Crystal record: TaW4Ag3 (Cmm2)

The starting structure is that of W (Im-3m), with 1/8 of the W replaced by Ta and 3/8 of the W replaced by Ag in one ordered arrangement.

Method
Structure relaxed by PBE in the program VASP. Relaxed separately: the machine-learned potential PET-MAD-S 1.6.

Computing times, on virtual CPUs of a shared server
Method | k-points | One run
PBE (VASP) | 13×13×2 | 3 min on 4 CPUs
MS2 (VASP) | 13×13×2 | 8.1 min on 4 CPUs
PET-MAD-S 1.6 | n/a | under 1 s on 1 CPU
One run is the wall time to compute the 8-atom cell from scratch, at fixed geometry with those k-points, plus any analysis of its bands, orbitals and charges, which differs between methods.

A machine-learned potential finds that this structure, once disturbed, distorts and gains at least 6 meV per atom. The density of states is a broadened average over interpolated bands, and can be 20% or more from the value at the Fermi level itself.

Structure
data_TaW4Ag3
_symmetry_space_group_name_H-M 'Cmm2'
_symmetry_Int_Tables_number 35
_cell_length_a 3.225
_cell_length_b 4.4
_cell_length_c 19.004
_cell_angle_alpha 90
_cell_angle_beta 90
_cell_angle_gamma 90
loop_
_atom_site_label
_atom_site_fract_x
_atom_site_fract_y
_atom_site_fract_z
Ag1 0 0 0
Ag2 0 0.5 0.3767
Ag3 0 0 0.7471
Ta1 0 0.5 0.129
W1 0 0 0.2503
W2 0 0 0.5036
W3 0 0.5 0.6202
W4 0 0.5 0.8732

Properties
Formation energy (eV/atom): PBE gives 0.441, PET-MAD-S 1.6 gives 0.455
Volume per atom (Å³): PBE gives 16.85, PET-MAD-S 1.6 gives 16.59
Bulk modulus (GPa): PET-MAD-S 1.6 gives 188
Density of states at E_F (states/eV per atom): PBE gives 0.69

It has no band gap in PBE.

Stability
At 0 K, PET-MAD-S 1.6 finds no imaginary vibration at the zone centre. In PBE it is unstable against its elements.